Relaxed structures: SrCuBi

The amount of Ba in SrCuBi was varied, by putting it in place of one Sr atom in cells of 24 and 12 atoms. In each cell the atoms and the lattice relaxed.

Ba substituting for Sr in SrCuBi (P4/nmm), 12.5% Ba, relaxed in r2SCAN (VASP):
{"group": "I4mm", "cell": {"a": 9.554, "c": 14.56}, "sites": [["Ba", "2a", 0, 0, 0.5274], ["Bi", "2a", 0, 0, 0.269], ["Bi", "2a", 0, 0, 0.7709], ["Bi", "4b", 0, 0.5, 0.267], ["Bi", "8c", 0.2481, 0.2481, 0.9806], ["Cu", "8d", 0, 0.2494, 0.8753], ["Cu", "8d", 0, 0.2541, 0.3739], ["Sr", "2a", 0, 0, 0.0232], ["Sr", "4b", 0, 0.5, 0.0219], ["Sr", "8c", 0.2495, 0.2495, 0.228]]}

Ba substituting for Sr in SrCuBi (P4/nmm), 12.5% Ba, relaxed in PBEsol (VASP):
{"group": "I4mm", "cell": {"a": 9.434, "c": 14.421}, "sites": [["Ba", "2a", 0, 0, 0.9721], ["Bi", "2a", 0, 0, 0.2304], ["Bi", "2a", 0, 0, 0.7289], ["Bi", "4b", 0, 0.5, 0.2324], ["Bi", "8c", 0.2483, 0.2483, 0.5198], ["Cu", "8d", 0, 0.2499, 0.6249], ["Cu", "8d", 0, 0.253, 0.1258], ["Sr", "2a", 0, 0, 0.4769], ["Sr", "4b", 0, 0.5, 0.4778], ["Sr", "8c", 0.2495, 0.2495, 0.2724]]}

Ba substituting for Sr in SrCuBi (P4/nmm), 25% Ba, relaxed in r2SCAN (VASP):
12
Lattice="-4.7347 4.7437 -0.2922 -4.7347 -4.7437 -0.2922 -0.4629 -4.7437 7.5001" pbc="T T T"
Cu -5.485 -1.186 -0.32
Cu -3.552 -3.122 -0.201
Cu -3.552 0.75 -0.201
Cu -1.619 -1.186 -0.082
Bi -6.013 -3.558 1.163
Bi -6.013 1.186 1.163
Sr -8.406 -1.186 1.44
Ba -3.711 -1.186 2.372
Sr -6.248 -3.558 4.984
Bi -3.892 -5.93 5.305
Sr -1.514 -3.558 5.276
Bi -3.928 -1.186 5.888

Ba substituting for Sr in SrCuBi (P4/nmm), 25% Ba, relaxed in PBEsol (VASP):
12
Lattice="-4.6707 4.6796 -0.2883 -4.6707 -4.6796 -0.2883 -0.4558 -4.6796 7.3851" pbc="T T T"
Cu -5.478 -1.17 -0.333
Cu -3.503 -3.148 -0.212
Cu -3.503 0.809 -0.212
Cu -1.529 -1.17 -0.09
Bi -5.932 -3.51 1.151
Bi -5.932 1.17 1.151
Sr -8.296 -1.17 1.477
Ba -3.659 -1.17 2.306
Sr -6.162 -3.51 4.877
Sr -1.491 -3.51 5.165
Bi -3.841 -5.849 5.252
Bi -3.876 -1.17 5.835
